Relaxed structures: ScRhAu2

In ScRhAu2, one Sc atom in 8 was replaced by Zr, Hf or W. All runs used one cell of 32 atoms, in which the atoms and the lattice relaxed.

ScRhAu2 (P4/mmm), relaxed in PBEsol:
{"group": "P4/mmm", "cell": {"a": 3.929, "c": 4.188}, "sites": [["Au", "2e", 0, 0.5, 0.5], ["Rh", "1c", 0.5, 0.5, 0], ["Sc", "1a", 0, 0, 0]]}

ScRhAu2 (P4/mmm), relaxed in HSE06:
{"group": "P4/mmm", "cell": {"a": 3.94, "c": 4.254}, "sites": [["Au", "2e", 0, 0.5, 0.5], ["Rh", "1c", 0.5, 0.5, 0], ["Sc", "1a", 0, 0, 0]]}

Zr substituting for Sc in ScRhAu2 (P4/mmm), 1 in 8, relaxed in r2SCAN:
{"group": "I4/mmm", "cell": {"a": 11.268, "c": 8.389}, "sites": [["Au", "16k", 0.1249, 0.3751, 0.25], ["Au", "16m", 0.1253, 0.1253, 0.2522], ["Rh", "8i", 0, 0.2473, 0], ["Rh", "8j", 0, 0.2507, 0.5], ["Sc", "2b", 0, 0, 0.5], ["Sc", "4c", 0, 0.5, 0], ["Sc", "8h", 0.2493, 0.2493, 0], ["Zr", "2a", 0, 0, 0]]}

Zr substituting for Sc in ScRhAu2 (P4/mmm), 1 in 8, relaxed in PBEsol:
{"group": "I4/mmm", "cell": {"a": 11.187, "c": 8.315}, "sites": [["Au", "16k", 0.1249, 0.3751, 0.25], ["Au", "16m", 0.1253, 0.1253, 0.2518], ["Rh", "8i", 0, 0.2478, 0], ["Rh", "8j", 0, 0.2506, 0.5], ["Sc", "2b", 0, 0, 0.5], ["Sc", "4c", 0, 0.5, 0], ["Sc", "8h", 0.2495, 0.2495, 0], ["Zr", "2a", 0, 0, 0]]}

Zr substituting for Sc in ScRhAu2 (P4/mmm), 1 in 8, relaxed in HSE06:
{"group": "I4/mmm", "cell": {"a": 11.224, "c": 8.437}, "sites": [["Au", "16k", 0.1249, 0.3751, 0.25], ["Au", "16m", 0.1252, 0.1252, 0.252], ["Rh", "8i", 0, 0.2466, 0], ["Rh", "8j", 0, 0.2508, 0.5], ["Sc", "2b", 0, 0, 0.5], ["Sc", "4c", 0, 0.5, 0], ["Sc", "8h", 0.2495, 0.2495, 0], ["Zr", "2a", 0, 0, 0]]}

Hf substituting for Sc in ScRhAu2 (P4/mmm), 1 in 8, relaxed in r2SCAN:
{"group": "I4/mmm", "cell": {"a": 11.262, "c": 8.384}, "sites": [["Au", "16k", 0.1249, 0.3751, 0.25], ["Au", "16m", 0.1251, 0.1251, 0.2513], ["Hf", "2a", 0, 0, 0], ["Rh", "8i", 0, 0.2468, 0], ["Rh", "8j", 0, 0.2504, 0.5], ["Sc", "2b", 0, 0, 0.5], ["Sc", "4c", 0, 0.5, 0], ["Sc", "8h", 0.2498, 0.2498, 0]]}

Hf substituting for Sc in ScRhAu2 (P4/mmm), 1 in 8, relaxed in PBEsol:
{"group": "I4/mmm", "cell": {"a": 11.183, "c": 8.311}, "sites": [["Au", "16k", 0.1249, 0.3751, 0.25], ["Au", "16m", 0.1251, 0.1251, 0.2511], ["Hf", "2a", 0, 0, 0], ["Rh", "8i", 0, 0.2475, 0], ["Rh", "8j", 0, 0.2503, 0.5], ["Sc", "2b", 0, 0, 0.5], ["Sc", "4c", 0, 0.5, 0], ["Sc", "8h", 0.2499, 0.2499, 0]]}

Hf substituting for Sc in ScRhAu2 (P4/mmm), 1 in 8, relaxed in HSE06:
{"group": "I4/mmm", "cell": {"a": 11.221, "c": 8.433}, "sites": [["Au", "16k", 0.1249, 0.3751, 0.25], ["Au", "16m", 0.1251, 0.1251, 0.2514], ["Hf", "2a", 0, 0, 0], ["Rh", "8i", 0, 0.2465, 0], ["Rh", "8j", 0, 0.2505, 0.5], ["Sc", "2b", 0, 0, 0.5], ["Sc", "4c", 0, 0.5, 0], ["Sc", "8h", 0.2499, 0.2499, 0]]}

W substituting for Sc in ScRhAu2 (P4/mmm), 1 in 8, relaxed in r2SCAN:
{"group": "I4/mmm", "cell": {"a": 11.27, "c": 8.337}, "sites": [["Au", "16k", 0.1252, 0.3748, 0.25], ["Au", "16m", 0.1241, 0.1241, 0.2514], ["Rh", "8i", 0, 0.2389, 0], ["Rh", "8j", 0, 0.2511, 0.5], ["Sc", "2b", 0, 0, 0.5], ["Sc", "4c", 0, 0.5, 0], ["Sc", "8h", 0.2495, 0.2495, 0.5], ["W", "2a", 0, 0, 0]]}

W substituting for Sc in ScRhAu2 (P4/mmm), 1 in 8, relaxed in PBEsol:
{"group": "I4/mmm", "cell": {"a": 11.184, "c": 8.271}, "sites": [["Au", "16k", 0.1252, 0.3748, 0.25], ["Au", "16m", 0.1241, 0.1241, 0.2501], ["Rh", "8i", 0, 0.241, 0], ["Rh", "8j", 0, 0.2506, 0.5], ["Sc", "2b", 0, 0, 0.5], ["Sc", "4c", 0, 0.5, 0], ["Sc", "8h", 0.2491, 0.2491, 0.5], ["W", "2a", 0, 0, 0]]}

W substituting for Sc in ScRhAu2 (P4/mmm), 1 in 8, relaxed in HSE06:
{"group": "I4/mmm", "cell": {"a": 11.224, "c": 8.391}, "sites": [["Au", "16k", 0.1252, 0.3748, 0.25], ["Au", "16m", 0.1241, 0.1241, 0.2523], ["Rh", "8i", 0, 0.2376, 0], ["Rh", "8j", 0, 0.2516, 0.5], ["Sc", "2b", 0, 0, 0.5], ["Sc", "4c", 0, 0.5, 0], ["Sc", "8h", 0.2496, 0.2496, 0.5], ["W", "2a", 0, 0, 0]]}
